Relaxed structures: InGaS2

In InGaS2, a fraction x of the In atoms was replaced by Na. Every composition used one cell of 8 atoms with 2 of these sites, and the atoms and the lattice relaxed.

InGaS2 (I4/mcm), relaxed in MS1 (VASP):
{"group": "I4/mcm", "cell": {"a": 7.926, "c": 5.927}, "sites": [["Ga", "4b", 0, 0.5, 0.25], ["In", "4c", 0, 0, 0], ["S", "8h", 0.1551, 0.3449, 0.5]]}

InGaS2 (I4/mcm), relaxed in r2SCAN+rVV10 (VASP):
{"group": "I4/mcm", "cell": {"a": 7.823, "c": 5.877}, "sites": [["Ga", "4b", 0, 0.5, 0.25], ["In", "4c", 0, 0, 0], ["S", "8h", 0.1578, 0.3422, 0.5]]}

InGaS2 (I4/mcm), relaxed in LDA (SIESTA):
{"group": "I4/mcm", "cell": {"a": 7.686, "c": 5.838}, "sites": [["Ga", "4b", 0, 0.5, 0.25], ["In", "4c", 0, 0, 0], ["S", "8h", 0.1618, 0.3382, 0.5]]}

NaInGa2S4 (I4/m), unstable to distortion according to a learned potential, relaxed in PBEsol (our DFT code):
{"group": "I4/m", "cell": {"a": 7.741, "c": 6.162}, "sites": [["Ga", "4d", 0, 0.5, 0.25], ["In", "2a", 0, 0, 0], ["Na", "2b", 0, 0, 0.5], ["S", "8h", 0.1434, 0.3318, 0.5]]}

NaInGa2S4 (I4/m), unstable to distortion according to a learned potential, relaxed in MS1 (VASP):
{"group": "I4/m", "cell": {"a": 7.866, "c": 6.258}, "sites": [["Ga", "4d", 0, 0.5, 0.25], ["In", "2a", 0, 0, 0], ["Na", "2b", 0, 0, 0.5], ["S", "8h", 0.1375, 0.3338, 0.5]]}

NaInGa2S4 (I4/m), unstable to distortion according to a learned potential, relaxed in r2SCAN+rVV10 (VASP):
{"group": "I4/m", "cell": {"a": 7.748, "c": 6.142}, "sites": [["Ga", "4d", 0, 0.5, 0.25], ["In", "2a", 0, 0, 0], ["Na", "2b", 0, 0, 0.5], ["S", "8h", 0.1412, 0.3301, 0.5]]}

NaInGa2S4 (I4/m), unstable to distortion according to a learned potential, relaxed in HSE06 (our DFT code):
{"group": "I4/m", "cell": {"a": 7.863, "c": 6.233}, "sites": [["Ga", "4d", 0, 0.5, 0.25], ["In", "2a", 0, 0, 0], ["Na", "2b", 0, 0, 0.5], ["S", "8h", 0.138, 0.3339, 0.5]]}

NaInGa2S4 (I4/m), unstable to distortion according to a learned potential, relaxed in HISS (our DFT code):
{"group": "I4/m", "cell": {"a": 7.817, "c": 6.192}, "sites": [["Ga", "4d", 0, 0.5, 0.25], ["In", "2a", 0, 0, 0], ["Na", "2b", 0, 0, 0.5], ["S", "8h", 0.1376, 0.3343, 0.5]]}

NaInGa2S4 (I4/m), unstable to distortion according to a learned potential, relaxed in LDA (SIESTA):
{"group": "I4/m", "cell": {"a": 7.627, "c": 6.095}, "sites": [["Ga", "4d", 0, 0.5, 0.25], ["In", "2a", 0, 0, 0], ["Na", "2b", 0, 0, 0.5], ["S", "8h", 0.1462, 0.3277, 0.5]]}

NaGaS2 (I4/mcm), unstable to distortion according to a learned potential, relaxed in r2SCAN (our DFT code):
{"group": "I4/mcm", "cell": {"a": 7.508, "c": 6.207}, "sites": [["Ga", "4b", 0, 0.5, 0.25], ["Na", "4c", 0, 0, 0], ["S", "8h", 0.1604, 0.3396, 0]]}

NaGaS2 (I4/mcm), unstable to distortion according to a learned potential, relaxed in PBEsol (our DFT code):
{"group": "I4/mcm", "cell": {"a": 7.457, "c": 6.175}, "sites": [["Ga", "4b", 0, 0.5, 0.25], ["Na", "4c", 0, 0, 0], ["S", "8h", 0.1621, 0.3379, 0]]}

NaGaS2 (I4/mcm), unstable to distortion according to a learned potential, relaxed in MS1 (VASP):
{"group": "I4/mcm", "cell": {"a": 7.543, "c": 6.247}, "sites": [["Ga", "4b", 0, 0.5, 0.25], ["Na", "4c", 0, 0, 0], ["S", "8h", 0.1593, 0.3407, 0]]}

NaGaS2 (I4/mcm), unstable to distortion according to a learned potential, relaxed in HSE06 (our DFT code):
{"group": "I4/mcm", "cell": {"a": 7.53, "c": 6.233}, "sites": [["Ga", "4b", 0, 0.5, 0.25], ["Na", "4c", 0, 0, 0], ["S", "8h", 0.1594, 0.3406, 0]]}

NaGaS2 (I4/mcm), unstable to distortion according to a learned potential, relaxed in HISS (our DFT code):
{"group": "I4/mcm", "cell": {"a": 7.492, "c": 6.189}, "sites": [["Ga", "4b", 0, 0.5, 0.25], ["Na", "4c", 0, 0, 0], ["S", "8h", 0.1589, 0.3411, 0]]}
